Relaxed structures: Ti4CoAl3

In Ti4CoAl3, every Ti atom was replaced by Ta or W. Each began in the structure of Ti4CoAl3, and the atoms and the lattice relaxed within its symmetry.

Ta4CoAl3 (Cm), spin-polarized, relaxed in PBEsol:
{"group": "Cm", "cell": {"a": 9.664, "b": 3.543, "c": 8.376, "beta": 118.07}, "sites": [["Al", "2a", 0.1185, 0.5, 0.9315], ["Al", "2a", 0.1264, 0.5, 0.4404], ["Al", "2a", 0.1344, 0, 0.6912], ["Co", "2a", 0.3597, 0.5, 0.8037], ["Ta", "2a", 0.1277, 0, 0.1875], ["Ta", "2a", 0.376, 0, 0.5771], ["Ta", "2a", 0.378, 0.5, 0.3189], ["Ta", "2a", 0.3792, 0, 0.0497]]}

Ta4CoAl3 (Cm), spin-polarized, relaxed in HSE06:
{"group": "Cm", "cell": {"a": 9.663, "b": 3.641, "c": 8.462, "beta": 117.89}, "sites": [["Al", "2a", 0.1211, 0.5, 0.9335], ["Al", "2a", 0.1246, 0.5, 0.4374], ["Al", "2a", 0.1291, 0, 0.691], ["Co", "2a", 0.3667, 0.5, 0.8074], ["Ta", "2a", 0.1281, 0, 0.1891], ["Ta", "2a", 0.3713, 0, 0.5695], ["Ta", "2a", 0.3788, 0.5, 0.3191], ["Ta", "2a", 0.3803, 0, 0.053]]}

W4CoAl3 (Cm), spin-polarized, relaxed in PBEsol:
{"group": "Cm", "cell": {"a": 9.613, "b": 3.213, "c": 8.542, "beta": 118.09}, "sites": [["Al", "2a", 0.3558, 0.5, 0.3029], ["Al", "2a", 0.3727, 0, 0.5643], ["Al", "2a", 0.3912, 0, 0.0719], ["Co", "2a", 0.1301, 0, 0.1957], ["W", "2a", 0.1175, 0.5, 0.4247], ["W", "2a", 0.1235, 0.5, 0.9394], ["W", "2a", 0.1271, 0, 0.6813], ["W", "2a", 0.382, 0.5, 0.8198]]}

W4CoAl3 (Cm), spin-polarized, relaxed in HSE06:
{"group": "Cm", "cell": {"a": 9.49, "b": 3.222, "c": 8.652, "beta": 115.76}, "sites": [["Al", "2a", 0.1162, 0.5, 0.9317], ["Al", "2a", 0.1241, 0.5, 0.4353], ["Al", "2a", 0.1369, 0, 0.6926], ["Co", "2a", 0.3714, 0.5, 0.8103], ["W", "2a", 0.1211, 0, 0.1835], ["W", "2a", 0.3705, 0.5, 0.3172], ["W", "2a", 0.3797, 0, 0.06], ["W", "2a", 0.3801, 0, 0.5694]]}

W4CoAl3 (Cm), held on the lattice of Ti4CoAl3, spin-polarized, relaxed in r2SCAN:
{"group": "Cm", "cell": {"a": 10.531, "b": 3.023, "c": 9.083, "beta": 121.89}, "sites": [["Al", "2a", 0.1088, 0.5, 0.9305], ["Al", "2a", 0.1263, 0.5, 0.4341], ["Al", "2a", 0.1406, 0, 0.6979], ["Co", "2a", 0.3682, 0.5, 0.8048], ["W", "2a", 0.1237, 0, 0.184], ["W", "2a", 0.3717, 0.5, 0.3117], ["W", "2a", 0.3783, 0, 0.0635], ["W", "2a", 0.3823, 0, 0.5735]]}

W4CoAl3 (Cm), held on the lattice of Ti4CoAl3, spin-polarized, relaxed in PBEsol:
{"group": "Cm", "cell": {"a": 10.558, "b": 3.0, "c": 9.078, "beta": 122.94}, "sites": [["Al", "2a", 0.3532, 0.5, 0.2975], ["Al", "2a", 0.372, 0, 0.5645], ["Al", "2a", 0.3951, 0, 0.0695], ["Co", "2a", 0.131, 0, 0.2006], ["W", "2a", 0.1142, 0.5, 0.4253], ["W", "2a", 0.125, 0.5, 0.9366], ["W", "2a", 0.1285, 0, 0.6883], ["W", "2a", 0.3809, 0.5, 0.8177]]}

W4CoAl3 (Cm), held on the lattice of Ti4CoAl3, spin-polarized, relaxed in HSE06:
{"group": "Cm", "cell": {"a": 10.625, "b": 2.994, "c": 9.147, "beta": 122.69}, "sites": [["Al", "2a", 0.1118, 0.5, 0.9316], ["Al", "2a", 0.1265, 0.5, 0.4326], ["Al", "2a", 0.1349, 0, 0.6955], ["Co", "2a", 0.3669, 0.5, 0.806], ["W", "2a", 0.1268, 0, 0.1847], ["W", "2a", 0.373, 0.5, 0.3116], ["W", "2a", 0.38, 0, 0.0672], ["W", "2a", 0.3803, 0, 0.5707]]}
